Relaxed structures: FeSb2

The outermost plane of Fe on both faces of a (001) film of FeSb2 was replaced by Cr, Co or Ni. The film has 15 atoms in its cell. They relaxed, at the in-plane lattice that an earlier step gave it.

A (001) film of FeSb2, about 8 Å thick, spin-polarized, relaxed in PBE:
15
Lattice="5.7571 0 0 0 6.5123 0 0 0 19.6364" pbc="T T F"
Sb 3.986 0.954 6.563
Sb 1.771 5.559 6.563
Fe 2.879 3.256 6.772
Fe 0 0 8.159
Sb 1.094 2.263 8.16
Sb 4.663 4.249 8.16
Sb 4.017 0.928 9.818
Fe 2.879 3.256 9.818
Sb 1.74 5.584 9.818
Fe 0 0 11.477
Sb 1.094 2.263 11.476
Sb 4.663 4.249 11.476
Fe 2.879 3.256 12.864
Sb 3.986 0.954 13.074
Sb 1.771 5.559 13.074

A (001) film of FeSb2, about 8 Å thick, with Cr for the outermost Fe, spin-polarized, relaxed in PBE:
15
Lattice="5.7571 0 0 0 6.5123 0 0 0 19.5107" pbc="T T F"
Cr 2.879 3.256 6.259
Sb 4.039 0.845 6.408
Sb 1.718 5.667 6.408
Fe 0 0 8.093
Sb 1.141 2.298 8.064
Sb 4.616 4.214 8.064
Sb 4.002 0.971 9.755
Fe 2.879 3.256 9.755
Sb 1.755 5.542 9.755
Fe 0 0 11.417
Sb 1.141 2.298 11.447
Sb 4.616 4.214 11.447
Sb 4.039 0.845 13.103
Sb 1.718 5.667 13.103
Cr 2.879 3.256 13.251

A (001) film of FeSb2, about 8 Å thick, with Co for the outermost Fe, spin-polarized, relaxed in PBE:
15
Lattice="5.7571 0 0 0 6.5123 0 0 0 19.5107" pbc="T T F"
Sb 3.95 1.011 6.512
Sb 1.807 5.501 6.512
Co 2.879 3.256 6.704
Fe 0 0 8.047
Sb 1.112 2.283 8.084
Sb 4.645 4.23 8.084
Sb 4.021 0.945 9.755
Fe 2.879 3.256 9.755
Sb 1.736 5.568 9.755
Sb 1.112 2.283 11.427
Sb 4.645 4.23 11.427
Fe 0 0 11.464
Co 2.879 3.256 12.807
Sb 3.95 1.011 12.999
Sb 1.807 5.501 12.999

A (001) film of FeSb2, about 8 Å thick, with Ni for the outermost Fe, spin-polarized, relaxed in PBE:
15
Lattice="5.7571 0 0 0 6.5123 0 0 0 19.5107" pbc="T T F"
Sb 3.945 1.003 6.514
Sb 1.812 5.509 6.514
Ni 2.879 3.256 6.791
Fe 0 0 8.054
Sb 1.079 2.262 8.092
Sb 4.678 4.25 8.092
Sb 4.012 0.938 9.755
Fe 2.879 3.256 9.755
Sb 1.745 5.574 9.755
Sb 1.079 2.262 11.419
Sb 4.678 4.25 11.419
Fe 0 0 11.457
Ni 2.879 3.256 12.72
Sb 3.945 1.003 12.996
Sb 1.812 5.509 12.996
